Relaxed structures: Ag

Biaxial strain was applied to pure Ag in the (11-20) plane. Positive strain is tensile. The atoms and the rest of the lattice relaxed, so that the only stress is the imposed one.

Ag (P63/mmc), relaxed in HSEsol (our DFT code) (doubtful: the k-mesh, or the interpolation on it, may be too coarse):
{"group": "P6_3/mmc", "cell": {"a": 2.9, "c": 4.65}, "sites": [["Ag", "2c", "1/3", "2/3", 0.25]]}

Ag (P63/mmc), -2% biaxial strain in the (11-20) plane, relaxed in r2SCAN (our DFT code) (doubtful: the k-mesh, or the interpolation on it, may be too coarse):
{"group": "Cmcm", "cell": {"a": 2.967, "b": 4.898, "c": 4.7}, "sites": [["Ag", "4c", 0, 0.3264, 0.75]]}

Ag (P63/mmc), -2% biaxial strain in the (11-20) plane, relaxed in PBEsol (our DFT code) (doubtful: the k-mesh, or the interpolation on it, may be too coarse):
{"group": "Cmcm", "cell": {"a": 2.928, "b": 4.838, "c": 4.644}, "sites": [["Ag", "4c", 0, 0.3268, 0.75]]}

Ag (P63/mmc), -2% biaxial strain in the (11-20) plane, relaxed in HSE06 (our DFT code) (doubtful: the k-mesh, or the interpolation on it, may be too coarse):
{"group": "Cmcm", "cell": {"a": 3.015, "b": 5.004, "c": 4.638}, "sites": [["Ag", "4c", 0, 0.3277, 0.75]]}

Ag (P63/mmc), -2% biaxial strain in the (11-20) plane, relaxed in HSEsol (our DFT code) (doubtful: the k-mesh, or the interpolation on it, may be too coarse):
{"group": "Cmcm", "cell": {"a": 2.967, "b": 4.922, "c": 4.557}, "sites": [["Ag", "4c", 0, 0.3276, 0.75]]}

Ag (P63/mmc), -2% biaxial strain in the (11-20) plane, relaxed in LDA (SIESTA) (doubtful: the k-mesh, or the interpolation on it, may be too coarse):
{"group": "Cmcm", "cell": {"a": 2.904, "b": 4.792, "c": 4.587}, "sites": [["Ag", "4c", 0, 0.3253, 0.75]]}

Ag (P63/mmc), -1% biaxial strain in the (11-20) plane, relaxed in r2SCAN (our DFT code) (doubtful: the k-mesh, or the interpolation on it, may be too coarse):
{"group": "Cmcm", "cell": {"a": 2.926, "b": 4.948, "c": 4.748}, "sites": [["Ag", "4c", 0, 0.33, 0.75]]}

Ag (P63/mmc), -1% biaxial strain in the (11-20) plane, relaxed in PBEsol (our DFT code) (doubtful: the k-mesh, or the interpolation on it, may be too coarse):
{"group": "Cmcm", "cell": {"a": 2.887, "b": 4.888, "c": 4.691}, "sites": [["Ag", "4c", 0, 0.3304, 0.75]]}

Ag (P63/mmc), -1% biaxial strain in the (11-20) plane, relaxed in HSE06 (our DFT code) (doubtful: the k-mesh, or the interpolation on it, may be too coarse):
{"group": "Cmcm", "cell": {"a": 2.982, "b": 5.055, "c": 4.685}, "sites": [["Ag", "4c", 0, 0.3308, 0.75]]}

Ag (P63/mmc), -1% biaxial strain in the (11-20) plane, relaxed in HSEsol (our DFT code) (doubtful: the k-mesh, or the interpolation on it, may be too coarse):
{"group": "Cmcm", "cell": {"a": 2.932, "b": 4.973, "c": 4.603}, "sites": [["Ag", "4c", 0, 0.3308, 0.75]]}

Ag (P63/mmc), -1% biaxial strain in the (11-20) plane, relaxed in LDA (SIESTA) (doubtful: the k-mesh, or the interpolation on it, may be too coarse):
{"group": "Cmcm", "cell": {"a": 2.859, "b": 4.841, "c": 4.634}, "sites": [["Ag", "4c", 0, 0.3297, 0.75]]}

Ag (P63/mmc), +1% biaxial strain in the (11-20) plane, relaxed in r2SCAN (our DFT code) (doubtful: the k-mesh, or the interpolation on it, may be too coarse):
{"group": "Cmcm", "cell": {"a": 2.86, "b": 5.048, "c": 4.844}, "sites": [["Ag", "4c", 0, 0.3358, 0.25]]}

Ag (P63/mmc), +1% biaxial strain in the (11-20) plane, relaxed in PBEsol (our DFT code) (doubtful: the k-mesh, or the interpolation on it, may be too coarse):
{"group": "Cmcm", "cell": {"a": 2.827, "b": 4.986, "c": 4.786}, "sites": [["Ag", "4c", 0, 0.3356, 0.25]]}

Ag (P63/mmc), +1% biaxial strain in the (11-20) plane, relaxed in HSE06 (our DFT code) (doubtful: the k-mesh, or the interpolation on it, may be too coarse):
{"group": "Cmcm", "cell": {"a": 2.914, "b": 5.157, "c": 4.779}, "sites": [["Ag", "4c", 0, 0.3358, 0.25]]}

Ag (P63/mmc), +1% biaxial strain in the (11-20) plane, relaxed in HSEsol (our DFT code) (doubtful: the k-mesh, or the interpolation on it, may be too coarse):
{"group": "Cmcm", "cell": {"a": 2.865, "b": 5.073, "c": 4.696}, "sites": [["Ag", "4c", 0, 0.3357, 0.25]]}

Ag (P63/mmc), +1% biaxial strain in the (11-20) plane, relaxed in LDA (SIESTA) (doubtful: the k-mesh, or the interpolation on it, may be too coarse):
{"group": "Cmcm", "cell": {"a": 2.799, "b": 4.939, "c": 4.727}, "sites": [["Ag", "4c", 0, 0.3361, 0.25]]}

Ag (P63/mmc), +2% biaxial strain in the (11-20) plane, relaxed in r2SCAN (our DFT code) (doubtful: the k-mesh, or the interpolation on it, may be too coarse):
{"group": "Cmcm", "cell": {"a": 2.842, "b": 5.098, "c": 4.892}, "sites": [["Ag", "4c", 0, 0.3376, 0.25]]}

Ag (P63/mmc), +2% biaxial strain in the (11-20) plane, relaxed in PBEsol (our DFT code) (doubtful: the k-mesh, or the interpolation on it, may be too coarse):
{"group": "Cmcm", "cell": {"a": 2.808, "b": 5.036, "c": 4.833}, "sites": [["Ag", "4c", 0, 0.3377, 0.25]]}

Ag (P63/mmc), +2% biaxial strain in the (11-20) plane, relaxed in HSE06 (our DFT code) (doubtful: the k-mesh, or the interpolation on it, may be too coarse):
{"group": "Cmcm", "cell": {"a": 2.879, "b": 5.208, "c": 4.827}, "sites": [["Ag", "4c", 0, 0.3385, 0.25]]}

Ag (P63/mmc), +2% biaxial strain in the (11-20) plane, relaxed in HSEsol (our DFT code) (doubtful: the k-mesh, or the interpolation on it, may be too coarse):
{"group": "Cmcm", "cell": {"a": 2.829, "b": 5.123, "c": 4.743}, "sites": [["Ag", "4c", 0, 0.3384, 0.25]]}

Ag (P63/mmc), +2% biaxial strain in the (11-20) plane, relaxed in LDA (SIESTA) (doubtful: the k-mesh, or the interpolation on it, may be too coarse):
{"group": "Cmcm", "cell": {"a": 2.779, "b": 4.988, "c": 4.774}, "sites": [["Ag", "4c", 0, 0.3389, 0.25]]}

Ag (P63/mmc), +2% biaxial strain in the (11-20) plane, other dimensions held, relaxed in r2SCAN (our DFT code) (doubtful: the k-mesh, or the interpolation on it, may be too coarse):
{"group": "Cmcm", "cell": {"a": 2.886, "b": 5.098, "c": 4.892}, "sites": [["Ag", "4c", 0, 0.3358, 0.25]]}

Ag (P63/mmc), +2% biaxial strain in the (11-20) plane, other dimensions held, relaxed in PBEsol (our DFT code) (doubtful: the k-mesh, or the interpolation on it, may be too coarse):
{"group": "Cmcm", "cell": {"a": 2.85, "b": 5.036, "c": 4.833}, "sites": [["Ag", "4c", 0, 0.3357, 0.25]]}

Ag (P63/mmc), +2% biaxial strain in the (11-20) plane, other dimensions held, relaxed in HSE06 (our DFT code) (doubtful: the k-mesh, or the interpolation on it, may be too coarse):
{"group": "Cmcm", "cell": {"a": 2.948, "b": 5.208, "c": 4.827}, "sites": [["Ag", "4c", 0, 0.3356, 0.25]]}

Ag (P63/mmc), +2% biaxial strain in the (11-20) plane, other dimensions held, relaxed in HSEsol (our DFT code) (doubtful: the k-mesh, or the interpolation on it, may be too coarse):
{"group": "Cmcm", "cell": {"a": 2.9, "b": 5.123, "c": 4.743}, "sites": [["Ag", "4c", 0, 0.3354, 0.25]]}

Ag (P63/mmc), +2% biaxial strain in the (11-20) plane, other dimensions held, relaxed in LDA (SIESTA) (doubtful: the k-mesh, or the interpolation on it, may be too coarse):
{"group": "Cmcm", "cell": {"a": 2.823, "b": 4.988, "c": 4.774}, "sites": [["Ag", "4c", 0, 0.3365, 0.25]]}
